Relaxed structures: LaP

Films of LaP with (001) faces were cut to different thicknesses. Each has the bulk's composition, and bare surfaces. The in-plane lattice was held at the bulk's, and all atoms relaxed.

The (001) surface of LaP (Fm-3m), 9.1 Å film, relaxed in PBE (VASP):
6
Lattice="4.2773 0 0 0 4.2773 0 0 0 19.049" pbc="T T F"
P 2.139 2.139 6.545
La 0 0 6.587
P 0 0 9.525
La 2.139 2.139 9.525
La 0 0 12.462
P 2.139 2.139 12.504

The (001) surface of LaP (Fm-3m), 12.1 Å film, relaxed in PBE (VASP):
8
Lattice="4.2773 0 0 0 4.2773 0 0 0 22.0735" pbc="T T F"
La 0 0 6.582
P 2.139 2.139 6.551
P 0 0 9.51
La 2.139 2.139 9.526
La 0 0 12.547
P 2.139 2.139 12.564
P 0 0 15.523
La 2.139 2.139 15.492

The (001) surface of LaP (Fm-3m), 15.1 Å film, relaxed in PBE (VASP):
10
Lattice="4.2773 0 0 0 4.2773 0 0 0 25.0981" pbc="T T F"
P 2.139 2.139 6.549
La 0 0 6.585
P 0 0 9.513
La 2.139 2.139 9.526
La 0 0 12.549
P 2.139 2.139 12.549
P 0 0 15.585
La 2.139 2.139 15.572
La 0 0 18.514
P 2.139 2.139 18.549

The (001) surface of LaP (Fm-3m), 18.1 Å film, relaxed in PBE (VASP):
12
Lattice="4.2773 0 0 0 4.2773 0 0 0 28.1226" pbc="T T F"
La 0 0 6.586
P 2.139 2.139 6.551
P 0 0 9.513
La 2.139 2.139 9.529
La 0 0 12.549
P 2.139 2.139 12.552
P 0 0 15.57
La 2.139 2.139 15.573
La 0 0 18.593
P 2.139 2.139 18.61
La 2.139 2.139 21.536
P 0 0 21.572
